Relaxed structures: NaLiFe2As2

In NaLiFe2As2, one As atom in 8 (site 2 of 2) was replaced by P, Ge or Bi. All runs used one cell of 24 atoms, in which the atoms and the lattice relaxed.

NaLiFe2As2 (P4mm), relaxed in PBEsol (GPAW):
{"group": "P4mm", "cell": {"a": 3.803, "c": 6.686}, "sites": [["As", "1a", 0, 0, 0.2092], ["As", "1b", 0.5, 0.5, 0.8129], ["Fe", "2c", 0, 0.5, 0.011], ["Li", "1b", 0.5, 0.5, 0.3115], ["Na", "1a", 0, 0, 0.6445]]}

P substituting for As (site 2 of 2) in NaLiFe2As2 (P4mm), 1 in 8, relaxed in PBEsol (GPAW):
{"group": "I4mm", "cell": {"a": 7.584, "c": 13.276}, "sites": [["As", "2a", 0, 0, 0.8932], ["As", "4b", 0, 0.5, 0.3945], ["As", "8c", 0.2491, 0.2491, 0.094], ["Fe", "8d", 0, 0.2472, 0.4935], ["Fe", "8d", 0, 0.2493, 0.9935], ["Li", "8c", 0.2447, 0.2447, 0.3428], ["Na", "2a", 0, 0, 0.1843], ["Na", "2a", 0, 0, 0.6773], ["Na", "4b", 0, 0.5, 0.1768], ["P", "2a", 0, 0, 0.4075]]}
